Relaxed structures: ZrC

Biaxial strain was applied to ZrC in the (001) plane. Positive strain is tensile. The atoms and the rest of the lattice relaxed, so that the only stress is the imposed one.

ZrC (Fm-3m), -1.5% biaxial strain in the (001) plane, relaxed in PBEsol (our DFT code):
{"group": "I4/mmm", "cell": {"a": 3.252, "c": 4.7}, "sites": [["C", "2b", 0, 0, 0.5], ["Zr", "2a", 0, 0, 0]]}

ZrC (Fm-3m), -1.5% biaxial strain in the (001) plane, relaxed in LDA (GPAW):
{"group": "I4/mmm", "cell": {"a": 3.226, "c": 4.66}, "sites": [["C", "2b", 0, 0, 0.5], ["Zr", "2a", 0, 0, 0]]}

ZrC (Fm-3m), -1.5% biaxial strain in the (001) plane, relaxed in r2SCAN (our DFT code):
{"group": "I4/mmm", "cell": {"a": 3.282, "c": 4.745}, "sites": [["C", "2b", 0, 0, 0.5], ["Zr", "2a", 0, 0, 0]]}

ZrC (Fm-3m), +1.5% biaxial strain in the (001) plane, relaxed in PBEsol (our DFT code):
{"group": "I4/mmm", "cell": {"a": 3.351, "c": 4.64}, "sites": [["C", "2b", 0, 0, 0.5], ["Zr", "2a", 0, 0, 0]]}

ZrC (Fm-3m), +1.5% biaxial strain in the (001) plane, relaxed in LDA (GPAW):
{"group": "I4/mmm", "cell": {"a": 3.324, "c": 4.603}, "sites": [["C", "2b", 0, 0, 0.5], ["Zr", "2a", 0, 0, 0]]}

ZrC (Fm-3m), +1.5% biaxial strain in the (001) plane, relaxed in r2SCAN (our DFT code):
{"group": "I4/mmm", "cell": {"a": 3.381, "c": 4.68}, "sites": [["C", "2b", 0, 0, 0.5], ["Zr", "2a", 0, 0, 0]]}

ZrC (Fm-3m), +3% biaxial strain in the (001) plane, relaxed in PBEsol (our DFT code):
{"group": "I4/mmm", "cell": {"a": 3.4, "c": 4.613}, "sites": [["C", "2b", 0, 0, 0.5], ["Zr", "2a", 0, 0, 0]]}

ZrC (Fm-3m), +3% biaxial strain in the (001) plane, relaxed in LDA (GPAW):
{"group": "I4/mmm", "cell": {"a": 3.373, "c": 4.577}, "sites": [["C", "2b", 0, 0, 0.5], ["Zr", "2a", 0, 0, 0]]}

ZrC (Fm-3m), +3% biaxial strain in the (001) plane, relaxed in r2SCAN (our DFT code):
{"group": "I4/mmm", "cell": {"a": 3.431, "c": 4.65}, "sites": [["C", "2b", 0, 0, 0.5], ["Zr", "2a", 0, 0, 0]]}

ZrC (Fm-3m), +3% biaxial strain in the (001) plane, other dimensions held, relaxed in PBEsol (our DFT code):
{"group": "I4/mmm", "cell": {"a": 3.4, "c": 4.669}, "sites": [["C", "2b", 0, 0, 0.5], ["Zr", "2a", 0, 0, 0]]}

ZrC (Fm-3m), +3% biaxial strain in the (001) plane, other dimensions held, relaxed in LDA (GPAW):
{"group": "I4/mmm", "cell": {"a": 3.373, "c": 4.631}, "sites": [["C", "2b", 0, 0, 0.5], ["Zr", "2a", 0, 0, 0]]}

ZrC (Fm-3m), +3% biaxial strain in the (001) plane, other dimensions held, relaxed in r2SCAN (our DFT code):
{"group": "I4/mmm", "cell": {"a": 3.431, "c": 4.711}, "sites": [["C", "2b", 0, 0, 0.5], ["Zr", "2a", 0, 0, 0]]}
